Relaxed structures: PtNi3

In PtNi3, one Ni atom in 24 was replaced by Ca or Zr. All runs used one cell of 32 atoms, in which the atoms and the lattice relaxed.

Ca substituting for Ni in PtNi3 (Pm-3m), 1 in 24, spin-polarized, relaxed in PBEsol:
{"group": "P4/mmm", "cell": {"a": 7.298, "c": 7.218}, "sites": [["Ca", "1a", 0, 0, 0], ["Ni", "1b", 0, 0, 0.5], ["Ni", "1c", 0.5, 0.5, 0], ["Ni", "1d", 0.5, 0.5, 0.5], ["Ni", "2e", 0, 0.5, 0.5], ["Ni", "2f", 0, 0.5, 0], ["Ni", "8s", 0, 0.2668, 0.2549], ["Ni", "8t", 0.2528, 0.5, 0.2545], ["Pt", "4j", 0.2586, 0.2586, 0], ["Pt", "4k", 0.2486, 0.2486, 0.5]]}

Zr substituting for Ni in PtNi3 (Pm-3m), 1 in 24, spin-polarized, relaxed in PBEsol:
{"group": "P4/mmm", "cell": {"a": 7.273, "c": 7.228}, "sites": [["Ni", "1b", 0, 0, 0.5], ["Ni", "1c", 0.5, 0.5, 0], ["Ni", "1d", 0.5, 0.5, 0.5], ["Ni", "2e", 0, 0.5, 0.5], ["Ni", "2f", 0, 0.5, 0], ["Ni", "8s", 0, 0.2586, 0.2546], ["Ni", "8t", 0.2518, 0.5, 0.2529], ["Pt", "4j", 0.2559, 0.2559, 0], ["Pt", "4k", 0.2499, 0.2499, 0.5], ["Zr", "1a", 0, 0, 0]]}
